Relaxed structures: PbSnSSe

One point defect at a time was put into PbSnSSe: S vacancy (next to 1 Pb and 2 Sn); Pb-on-Sn antisite (next to 3 Se). The perfect cell has 32 atoms. Its lattice was held, and the atoms relaxed.

PbSnSSe (Pm), relaxed in r2SCAN+rVV10:
{"group": "Pm", "cell": {"a": 4.424, "b": 4.139, "c": 11.632, "beta": 90.33}, "sites": [["Pb", "1b", 0.1186, 0.5, 0.1196], ["Pb", "1b", 0.3948, 0.5, 0.6087], ["S", "1a", 0.5393, 0, 0.1541], ["S", "1b", 0.0092, 0.5, 0.3566], ["Se", "1a", 0.9506, 0, 0.6493], ["Se", "1b", 0.4732, 0.5, 0.8611], ["Sn", "1a", 0.6304, 0, 0.3712], ["Sn", "1a", 0.8839, 0, 0.8793]]}

PbSnSSe (Pm), relaxed in rVV10:
{"group": "Pm", "cell": {"a": 4.443, "b": 4.246, "c": 11.918, "beta": 90.45}, "sites": [["Pb", "1b", 0.1385, 0.5, 0.1226], ["Pb", "1b", 0.3727, 0.5, 0.6108], ["S", "1a", 0.5655, 0, 0.1507], ["S", "1b", 0.0356, 0.5, 0.3587], ["Se", "1a", 0.9232, 0, 0.6466], ["Se", "1b", 0.4482, 0.5, 0.8627], ["Sn", "1a", 0.6456, 0, 0.3694], ["Sn", "1a", 0.8707, 0, 0.8786]]}

A neutral S vacancy (next to 1 Pb and 2 Sn) in PbSnSSe (Pm), 32-atom cell, relaxed in r2SCAN+rVV10:
31
Lattice="8.8486 0 -0.0227 4.4243 -8.2785 -0.0113 -4.388 0 -11.6206" pbc="T T T"
Sn 9.343 -8.258 -10.263
Sn 0.495 -4.159 -10.241
Sn 4.998 -4.132 -10.222
Sn 0.574 -0.007 -10.211
Se 2.329 -6.209 -10.025
Se 6.822 -6.209 -10.034
Se -2.064 -2.057 -9.987
Se 2.36 -2.082 -9.999
Se 9.085 -8.277 -7.556
Se 4.649 -8.272 -7.55
Se 0.236 -4.141 -7.533
Se 4.649 -4.145 -7.55
Pb 2.624 -6.209 -7.158
Pb 7.093 -6.209 -7.127
Pb 2.68 -2.062 -7.07
Pb 7.104 -2.077 -7.081
Sn 10.511 -8.268 -4.325
Sn 5.895 -8.156 -4.256
Sn 5.895 -4.262 -4.256
Sn 1.662 -4.149 -4.302
S 4.413 -2.063 -4.151
S 8.82 -6.209 -4.127
S -0.011 -2.076 -4.139
S 10.966 -8.247 -1.825
Pb 4.146 -6.209 -1.768
S 2.118 -4.17 -1.802
S 6.506 -4.13 -1.795
S 2.082 -0.01 -1.784
Pb 8.418 -6.209 -1.385
Pb 3.947 -2.097 -1.39
Pb 8.371 -2.043 -1.401

A neutral S vacancy (next to 1 Pb and 2 Sn) in PbSnSSe (Pm), 32-atom cell, relaxed in rVV10:
31
Lattice="8.8854 0 -0.0329 4.4427 -8.4917 -0.0165 -4.3936 0 -11.9012" pbc="T T T"
Sn 0.579 -8.472 -10.483
Sn 0.579 -4.266 -10.483
Sn 5.083 -4.238 -10.462
Sn 0.641 -0.007 -10.445
Se 2.472 -6.369 -10.266
Se 6.967 -6.369 -10.315
Se -1.946 -2.117 -10.262
Se 2.497 -2.129 -10.278
Se 4.803 -8.483 -7.691
Se 4.803 -4.255 -7.691
Se 0.368 -4.246 -7.689
Se 4.811 0 -7.705
Pb 2.747 -6.369 -7.335
Pb 7.23 -6.369 -7.34
Pb 2.799 -2.116 -7.27
Pb 7.242 -2.13 -7.287
Sn 10.467 -8.487 -4.437
Sn 5.877 -8.371 -4.358
Sn 5.877 -4.366 -4.358
Sn 1.582 -4.25 -4.404
S 8.714 -6.369 -4.256
S -0.137 -2.112 -4.271
S 4.305 -2.133 -4.287
S 10.883 -8.463 -1.856
Pb 4.039 -6.369 -1.833
S 1.998 -4.275 -1.823
S 6.409 -4.244 -1.808
S 1.966 -0.002 -1.792
Pb 8.373 -6.369 -1.464
Pb 3.864 -2.145 -1.468
Pb 8.307 -2.101 -1.484

A neutral Pb-on-Sn antisite (next to 3 Se) in PbSnSSe (Pm), 32-atom cell, relaxed in r2SCAN+rVV10:
32
Lattice="8.8486 0 -0.0227 4.4243 -8.2785 -0.0113 -4.388 0 -11.6206" pbc="T T T"
Pb 4.929 0 -10.28
Sn 0.557 -4.137 -10.227
Sn 4.982 -4.141 -10.239
Sn 0.52 0 -10.207
Se 2.413 -6.157 -10.021
Se 6.784 -6.227 -10.025
Se -2.011 -2.121 -10.01
Se 2.359 -2.052 -10.013
Se 0.247 -4.146 -7.551
Se 4.671 -4.133 -7.562
Se 0.241 0 -7.534
Se 4.669 0 -7.492
Pb 2.689 -6.204 -7.113
Pb 7.128 -6.212 -7.092
Pb 2.703 -2.066 -7.081
Pb 7.113 -2.075 -7.125
Sn 1.644 -4.147 -4.338
Sn 6.068 -4.131 -4.349
Sn 1.65 0 -4.303
Sn 6.067 0 -4.341
S 4.397 -6.201 -4.165
S 8.815 -6.211 -4.16
S -0.028 -2.077 -4.154
S 4.391 -2.068 -4.148
S 2.042 -4.13 -1.809
S 6.467 -4.149 -1.821
S 2.036 0 -1.771
S 6.474 0 -1.806
Pb 8.311 -2.108 -1.454
Pb 3.887 -6.17 -1.442
Pb 8.335 -6.219 -1.402
Pb 3.911 -2.06 -1.391

A neutral Pb-on-Sn antisite (next to 3 Se) in PbSnSSe (Pm), 32-atom cell, relaxed in rVV10:
32
Lattice="8.8854 0 -0.0329 4.4427 -8.4917 -0.0165 -4.3936 0 -11.9012" pbc="T T T"
Sn 0.64 -4.249 -10.472
Sn 5.083 -4.242 -10.488
Pb -3.841 0 -10.496
Sn 0.614 0 -10.455
Se 6.954 -6.381 -10.306
Se 2.56 -6.323 -10.292
Se -1.883 -2.169 -10.275
Se 2.511 -2.111 -10.289
Se 0.396 -4.251 -7.704
Se 4.839 -4.241 -7.72
Se 0.394 0 -7.689
Se 4.835 0 -7.654
Pb 2.828 -6.366 -7.308
Pb 7.28 -6.371 -7.299
Pb 2.838 -2.121 -7.282
Pb 7.271 -2.125 -7.325
Sn 1.573 -4.248 -4.421
Sn 6.016 -4.243 -4.437
Sn 1.576 0 -4.393
Sn 6.013 0 -4.428
S 4.284 -6.365 -4.301
S 8.722 -6.368 -4.302
S -0.158 -2.126 -4.284
S 4.279 -2.123 -4.286
S 6.358 -4.255 -1.826
S 1.915 -4.237 -1.81
S 1.912 0 -1.774
S 6.364 0 -1.809
Pb 8.263 -6.374 -1.486
Pb 3.798 -6.341 -1.506
Pb 8.241 -2.15 -1.522
Pb 3.821 -2.117 -1.47
